Relaxed structures: Pt4S3Se5

Biaxial strain was applied to Pt4S3Se5 in the (0001) plane. Positive strain is tensile. The atoms and the rest of the lattice relaxed, so that the only stress is the imposed one.

Pt4S3Se5 (P3m1), relaxed in r2SCAN+D3(BJ):
{"group": "P3m1", "cell": {"a": 3.661, "c": 20.717}, "sites": [["Pt", "1a", 0, 0, 0.0038], ["Pt", "1a", 0, 0, 0.2491], ["Pt", "1a", 0, 0, 0.4949], ["Pt", "1a", 0, 0, 0.7581], ["S", "1b", "1/3", "2/3", 0.0612], ["S", "1b", "1/3", "2/3", 0.3065], ["S", "1b", "1/3", "2/3", 0.8155], ["Se", "1b", "1/3", "2/3", 0.5594], ["Se", "1c", "2/3", "1/3", 0.1858], ["Se", "1c", "2/3", "1/3", 0.4307], ["Se", "1c", "2/3", "1/3", 0.6946], ["Se", "1c", "2/3", "1/3", 0.9405]]}

Pt4S3Se5 (P3m1), relaxed in rVV10:
{"group": "P3m1", "cell": {"a": 3.75, "c": 20.403}, "sites": [["Pt", "1a", 0, 0, 0.0036], ["Pt", "1a", 0, 0, 0.2495], ["Pt", "1a", 0, 0, 0.4959], ["Pt", "1a", 0, 0, 0.7573], ["S", "1b", "1/3", "2/3", 0.0627], ["S", "1b", "1/3", "2/3", 0.3086], ["S", "1b", "1/3", "2/3", 0.8165], ["Se", "1b", "1/3", "2/3", 0.5624], ["Se", "1c", "2/3", "1/3", 0.1841], ["Se", "1c", "2/3", "1/3", 0.4295], ["Se", "1c", "2/3", "1/3", 0.6917], ["Se", "1c", "2/3", "1/3", 0.9382]]}

Pt4S3Se5 (P3m1), relaxed in HSE06+D3(BJ) (doubtful: it relaxed to a cell whose proportions differ from the given one's by over 8%):
{"group": "P3m1", "cell": {"a": 3.647, "c": 18.96}, "sites": [["Pt", "1a", 0, 0, 0.0034], ["Pt", "1a", 0, 0, 0.2498], ["Pt", "1a", 0, 0, 0.4964], ["Pt", "1a", 0, 0, 0.7569], ["S", "1b", "1/3", "2/3", 0.0646], ["S", "1b", "1/3", "2/3", 0.3109], ["S", "1b", "1/3", "2/3", 0.8182], ["Se", "1b", "1/3", "2/3", 0.565], ["Se", "1c", "2/3", "1/3", 0.1821], ["Se", "1c", "2/3", "1/3", 0.4276], ["Se", "1c", "2/3", "1/3", 0.6891], ["Se", "1c", "2/3", "1/3", 0.9358]]}

Pt4S3Se5 (P3m1), +1% biaxial strain in the (0001) plane, relaxed in r2SCAN+D3(BJ):
{"group": "P3m1", "cell": {"a": 3.698, "c": 20.255}, "sites": [["Pt", "1a", 0, 0, 0.0037], ["Pt", "1a", 0, 0, 0.2492], ["Pt", "1a", 0, 0, 0.4953], ["Pt", "1a", 0, 0, 0.7577], ["S", "1b", "1/3", "2/3", 0.0615], ["S", "1b", "1/3", "2/3", 0.307], ["S", "1b", "1/3", "2/3", 0.8155], ["Se", "1b", "1/3", "2/3", 0.5602], ["Se", "1c", "2/3", "1/3", 0.1855], ["Se", "1c", "2/3", "1/3", 0.4307], ["Se", "1c", "2/3", "1/3", 0.6938], ["Se", "1c", "2/3", "1/3", 0.94]]}

Pt4S3Se5 (P3m1), +1% biaxial strain in the (0001) plane, relaxed in rVV10:
{"group": "P3m1", "cell": {"a": 3.787, "c": 20.052}, "sites": [["Pt", "1a", 0, 0, 0.0034], ["Pt", "1a", 0, 0, 0.2495], ["Pt", "1a", 0, 0, 0.4963], ["Pt", "1a", 0, 0, 0.7569], ["S", "1b", "1/3", "2/3", 0.0627], ["S", "1b", "1/3", "2/3", 0.3088], ["S", "1b", "1/3", "2/3", 0.8163], ["Se", "1b", "1/3", "2/3", 0.5629], ["Se", "1c", "2/3", "1/3", 0.1841], ["Se", "1c", "2/3", "1/3", 0.4298], ["Se", "1c", "2/3", "1/3", 0.6913], ["Se", "1c", "2/3", "1/3", 0.9379]]}

Pt4S3Se5 (P3m1), +1% biaxial strain in the (0001) plane, relaxed in HSE06+D3(BJ) (doubtful: it relaxed to a cell whose proportions differ from the given one's by over 8%):
{"group": "P3m1", "cell": {"a": 3.684, "c": 18.656}, "sites": [["Pt", "1a", 0, 0, 0.0033], ["Pt", "1a", 0, 0, 0.2499], ["Pt", "1a", 0, 0, 0.4967], ["Pt", "1a", 0, 0, 0.7566], ["S", "1b", "1/3", "2/3", 0.0645], ["S", "1b", "1/3", "2/3", 0.3111], ["S", "1b", "1/3", "2/3", 0.8179], ["Se", "1b", "1/3", "2/3", 0.5652], ["Se", "1c", "2/3", "1/3", 0.1823], ["Se", "1c", "2/3", "1/3", 0.4279], ["Se", "1c", "2/3", "1/3", 0.6889], ["Se", "1c", "2/3", "1/3", 0.9357]]}

Pt4S3Se5 (P3m1), +2% biaxial strain in the (0001) plane, relaxed in r2SCAN+D3(BJ):
{"group": "P3m1", "cell": {"a": 3.734, "c": 19.823}, "sites": [["Pt", "1a", 0, 0, 0.0035], ["Pt", "1a", 0, 0, 0.2493], ["Pt", "1a", 0, 0, 0.4958], ["Pt", "1a", 0, 0, 0.7572], ["S", "1b", "1/3", "2/3", 0.0617], ["S", "1b", "1/3", "2/3", 0.3075], ["S", "1b", "1/3", "2/3", 0.8155], ["Se", "1b", "1/3", "2/3", 0.561], ["Se", "1c", "2/3", "1/3", 0.1853], ["Se", "1c", "2/3", "1/3", 0.4307], ["Se", "1c", "2/3", "1/3", 0.693], ["Se", "1c", "2/3", "1/3", 0.9395]]}

Pt4S3Se5 (P3m1), +2% biaxial strain in the (0001) plane, relaxed in rVV10:
{"group": "P3m1", "cell": {"a": 3.825, "c": 19.743}, "sites": [["Pt", "1a", 0, 0, 0.0033], ["Pt", "1a", 0, 0, 0.2496], ["Pt", "1a", 0, 0, 0.4966], ["Pt", "1a", 0, 0, 0.7566], ["S", "1b", "1/3", "2/3", 0.0626], ["S", "1b", "1/3", "2/3", 0.309], ["S", "1b", "1/3", "2/3", 0.8161], ["Se", "1b", "1/3", "2/3", 0.5632], ["Se", "1c", "2/3", "1/3", 0.1841], ["Se", "1c", "2/3", "1/3", 0.43], ["Se", "1c", "2/3", "1/3", 0.691], ["Se", "1c", "2/3", "1/3", 0.9378]]}

Pt4S3Se5 (P3m1), +2% biaxial strain in the (0001) plane, relaxed in HSE06+D3(BJ):
{"group": "P3m1", "cell": {"a": 3.72, "c": 18.376}, "sites": [["Pt", "1a", 0, 0, 0.0032], ["Pt", "1a", 0, 0, 0.25], ["Pt", "1a", 0, 0, 0.4971], ["Pt", "1a", 0, 0, 0.7563], ["S", "1b", "1/3", "2/3", 0.0643], ["S", "1b", "1/3", "2/3", 0.3111], ["S", "1b", "1/3", "2/3", 0.8176], ["Se", "1b", "1/3", "2/3", 0.5655], ["Se", "1c", "2/3", "1/3", 0.1824], ["Se", "1c", "2/3", "1/3", 0.4283], ["Se", "1c", "2/3", "1/3", 0.6886], ["Se", "1c", "2/3", "1/3", 0.9356]]}

Pt4S3Se5 (P3m1), +3% biaxial strain in the (0001) plane, relaxed in r2SCAN+D3(BJ):
{"group": "P3m1", "cell": {"a": 3.771, "c": 19.413}, "sites": [["Pt", "1a", 0, 0, 0.0033], ["Pt", "1a", 0, 0, 0.2495], ["Pt", "1a", 0, 0, 0.4963], ["Pt", "1a", 0, 0, 0.7568], ["S", "1b", "1/3", "2/3", 0.0618], ["S", "1b", "1/3", "2/3", 0.308], ["S", "1b", "1/3", "2/3", 0.8154], ["Se", "1b", "1/3", "2/3", 0.5618], ["Se", "1c", "2/3", "1/3", 0.1851], ["Se", "1c", "2/3", "1/3", 0.4308], ["Se", "1c", "2/3", "1/3", 0.6923], ["Se", "1c", "2/3", "1/3", 0.9389]]}

Pt4S3Se5 (P3m1), +3% biaxial strain in the (0001) plane, relaxed in rVV10:
{"group": "P3m1", "cell": {"a": 3.862, "c": 19.461}, "sites": [["Pt", "1a", 0, 0, 0.0032], ["Pt", "1a", 0, 0, 0.2496], ["Pt", "1a", 0, 0, 0.4969], ["Pt", "1a", 0, 0, 0.7565], ["S", "1b", "1/3", "2/3", 0.0625], ["S", "1b", "1/3", "2/3", 0.3089], ["S", "1b", "1/3", "2/3", 0.816], ["Se", "1b", "1/3", "2/3", 0.5634], ["Se", "1c", "2/3", "1/3", 0.1842], ["Se", "1c", "2/3", "1/3", 0.4302], ["Se", "1c", "2/3", "1/3", 0.691], ["Se", "1c", "2/3", "1/3", 0.9377]]}

Pt4S3Se5 (P3m1), +3% biaxial strain in the (0001) plane, relaxed in HSE06+D3(BJ):
{"group": "P3m1", "cell": {"a": 3.756, "c": 18.121}, "sites": [["Pt", "1a", 0, 0, 0.0031], ["Pt", "1a", 0, 0, 0.25], ["Pt", "1a", 0, 0, 0.4973], ["Pt", "1a", 0, 0, 0.7562], ["S", "1b", "1/3", "2/3", 0.0641], ["S", "1b", "1/3", "2/3", 0.3109], ["S", "1b", "1/3", "2/3", 0.8174], ["Se", "1b", "1/3", "2/3", 0.5656], ["Se", "1c", "2/3", "1/3", 0.1825], ["Se", "1c", "2/3", "1/3", 0.4286], ["Se", "1c", "2/3", "1/3", 0.6887], ["Se", "1c", "2/3", "1/3", 0.9356]]}

Pt4S3Se5 (P3m1), +3% biaxial strain in the (0001) plane, other dimensions held, relaxed in r2SCAN+D3(BJ):
{"group": "P3m1", "cell": {"a": 3.771, "c": 20.723}, "sites": [["Pt", "1a", 0, 0, 0.0038], ["Pt", "1a", 0, 0, 0.2487], ["Pt", "1a", 0, 0, 0.4949], ["Pt", "1a", 0, 0, 0.758], ["S", "1b", "1/3", "2/3", 0.059], ["S", "1b", "1/3", "2/3", 0.3039], ["S", "1b", "1/3", "2/3", 0.8133], ["Se", "1b", "1/3", "2/3", 0.5568], ["Se", "1c", "2/3", "1/3", 0.1881], ["Se", "1c", "2/3", "1/3", 0.4332], ["Se", "1c", "2/3", "1/3", 0.6973], ["Se", "1c", "2/3", "1/3", 0.9432]]}

Pt4S3Se5 (P3m1), +3% biaxial strain in the (0001) plane, other dimensions held, relaxed in rVV10:
{"group": "P3m1", "cell": {"a": 3.862, "c": 20.399}, "sites": [["Pt", "1a", 0, 0, 0.0033], ["Pt", "1a", 0, 0, 0.2495], ["Pt", "1a", 0, 0, 0.4961], ["Pt", "1a", 0, 0, 0.7569], ["S", "1b", "1/3", "2/3", 0.0604], ["S", "1b", "1/3", "2/3", 0.3065], ["S", "1b", "1/3", "2/3", 0.8141], ["Se", "1b", "1/3", "2/3", 0.5602], ["Se", "1c", "2/3", "1/3", 0.1866], ["Se", "1c", "2/3", "1/3", 0.4321], ["Se", "1c", "2/3", "1/3", 0.6939], ["Se", "1c", "2/3", "1/3", 0.9405]]}

Pt4S3Se5 (P3m1), +3% biaxial strain in the (0001) plane, other dimensions held, relaxed in HSE06+D3(BJ) (doubtful: it relaxed to a cell whose proportions differ from the given one's by over 8%):
{"group": "P3m1", "cell": {"a": 3.756, "c": 18.958}, "sites": [["Pt", "1a", 0, 0, 0.0031], ["Pt", "1a", 0, 0, 0.2501], ["Pt", "1a", 0, 0, 0.497], ["Pt", "1a", 0, 0, 0.756], ["S", "1b", "1/3", "2/3", 0.062], ["S", "1b", "1/3", "2/3", 0.309], ["S", "1b", "1/3", "2/3", 0.8151], ["Se", "1b", "1/3", "2/3", 0.563], ["Se", "1c", "2/3", "1/3", 0.185], ["Se", "1c", "2/3", "1/3", 0.4307], ["Se", "1c", "2/3", "1/3", 0.6909], ["Se", "1c", "2/3", "1/3", 0.938]]}
